Relaxed structures: TaNbSSe3

Biaxial strain was applied to TaNbSSe3 in the (0001) plane. Positive strain is tensile. The atoms and the rest of the lattice relaxed, so that the only stress is the imposed one.

TaNbSSe3 (P3m1), -1.5% biaxial strain in the (0001) plane, relaxed in PBE+D3(BJ) (GPAW):
{"group": "P3m1", "cell": {"a": 3.343, "c": 24.506}, "sites": [["Nb", "1a", 0, 0, 0.1234], ["Nb", "1c", "2/3", "1/3", 0.6212], ["S", "1a", 0, 0, 0.8033], ["S", "1b", "1/3", "2/3", 0.559], ["Se", "1a", 0, 0, 0.9362], ["Se", "1b", "1/3", "2/3", 0.0537], ["Se", "1b", "1/3", "2/3", 0.1929], ["Se", "1b", "1/3", "2/3", 0.6917], ["Se", "1c", "2/3", "1/3", 0.3053], ["Se", "1c", "2/3", "1/3", 0.4451], ["Ta", "1a", 0, 0, 0.3749], ["Ta", "1c", "2/3", "1/3", 0.8653]]}

TaNbSSe3 (P3m1), +1.5% biaxial strain in the (0001) plane, relaxed in PBE+D3(BJ) (GPAW):
{"group": "P3m1", "cell": {"a": 3.445, "c": 24.151}, "sites": [["Nb", "1a", 0, 0, 0.1233], ["Nb", "1c", "2/3", "1/3", 0.6212], ["S", "1a", 0, 0, 0.804], ["S", "1b", "1/3", "2/3", 0.5597], ["Se", "1a", 0, 0, 0.9359], ["Se", "1b", "1/3", "2/3", 0.054], ["Se", "1b", "1/3", "2/3", 0.192], ["Se", "1b", "1/3", "2/3", 0.6911], ["Se", "1c", "2/3", "1/3", 0.3058], ["Se", "1c", "2/3", "1/3", 0.4445], ["Ta", "1a", 0, 0, 0.375], ["Ta", "1c", "2/3", "1/3", 0.8654]]}

TaNbSSe3 (P3m1), +3% biaxial strain in the (0001) plane, relaxed in PBE+D3(BJ) (GPAW):
{"group": "P3m1", "cell": {"a": 3.496, "c": 23.989}, "sites": [["Nb", "1a", 0, 0, 0.1233], ["Nb", "1c", "2/3", "1/3", 0.6212], ["S", "1a", 0, 0, 0.8043], ["S", "1b", "1/3", "2/3", 0.56], ["Se", "1a", 0, 0, 0.9357], ["Se", "1b", "1/3", "2/3", 0.0542], ["Se", "1b", "1/3", "2/3", 0.1916], ["Se", "1b", "1/3", "2/3", 0.6909], ["Se", "1c", "2/3", "1/3", 0.306], ["Se", "1c", "2/3", "1/3", 0.4442], ["Ta", "1a", 0, 0, 0.375], ["Ta", "1c", "2/3", "1/3", 0.8654]]}

TaNbSSe3 (P3m1), +3% biaxial strain in the (0001) plane, other dimensions held, relaxed in PBE+D3(BJ) (GPAW):
{"group": "P3m1", "cell": {"a": 3.496, "c": 24.311}, "sites": [["Nb", "1a", 0, 0, 0.1233], ["Nb", "1c", "2/3", "1/3", 0.6212], ["S", "1a", 0, 0, 0.8052], ["S", "1b", "1/3", "2/3", 0.5607], ["Se", "1a", 0, 0, 0.9351], ["Se", "1b", "1/3", "2/3", 0.0551], ["Se", "1b", "1/3", "2/3", 0.191], ["Se", "1b", "1/3", "2/3", 0.6902], ["Se", "1c", "2/3", "1/3", 0.3067], ["Se", "1c", "2/3", "1/3", 0.4432], ["Ta", "1a", 0, 0, 0.3749], ["Ta", "1c", "2/3", "1/3", 0.8655]]}
